Tetragonal RuRh4Al5 from first principles

This crystal was modelled from RuCo4Al5 (P4/mmm) by replacing Co by Rh.

Method
The DFT code relaxed the cell in r2SCAN, with the DFT code's soft PAW datasets, plane waves to 500 eV, Gaussian smearing of 0.1 eV. A copy was also relaxed with PBEsol.

Computing times, on virtual CPUs of a shared AMD EPYC server
Method | k-points | One run
r2SCAN | 12×12×2 | 59 s on 1 CPU
PBEsol | 12×12×2 | 33 s on 1 CPU
r2SCAN+rVV10 | 12×12×2 | 50 s on 2 CPUs
HSE06 | 11×11×2 | 62 s on 4 CPUs
HSE12 | 11×11×2 | 85 s on 4 CPUs
One run is the wall time to compute the 10-atom cell from scratch, at fixed geometry with those k-points, plus any analysis of its bands, orbitals and charges, which differs between methods.

The resistivity is only the part that phonons cause in a perfect, ordered crystal, by the Boltzmann equation with harmonic phonons and no thermal expansion. In tests, half of 74 compounds measured 1.1 to 2 times r2SCAN's value, or 1.2 to 2.1 times PBEsol's, in part from their defects. A quarter measured more, carbides often several times as much, and a few about a third less than was computed. The mean over directions is the inverse of the mean conductivity, and is near a polycrystal's value.

Structure
{"space_group": "P4/mmm (No. 123)", "abc_angstrom": [2.981, 2.981, 14.861], "angles": [90, 90, 90], "sites": [["Al", "1d", 0.5, 0.5, 0.5], ["Al", "2h", 0.5, 0.5, 0.0956], ["Al", "2h", 0.5, 0.5, 0.298], ["Rh", "2g", 0, 0, 0.2012], ["Rh", "2g", 0, 0, 0.4003], ["Ru", "1a", 0, 0, 0]]}

Stability
At 0 K, r2SCAN finds no imaginary vibration in a supercell of 500 atoms.

Properties
Method | Formation energy (eV/atom) | Volume per atom (Å³) | Resistivity from phonons at 300 K (mean over directions), in μΩ cm | Bulk modulus (GPa)
r2SCAN | −1.106 | 13.20 | 5.33 | n/a
PBEsol | −1.024 | 13.12 | 5.40 | 214

It has no band gap in r2SCAN, and the states at the Fermi level are mainly Rh d and Ru d. It has none in HSE06 or HSE12 either.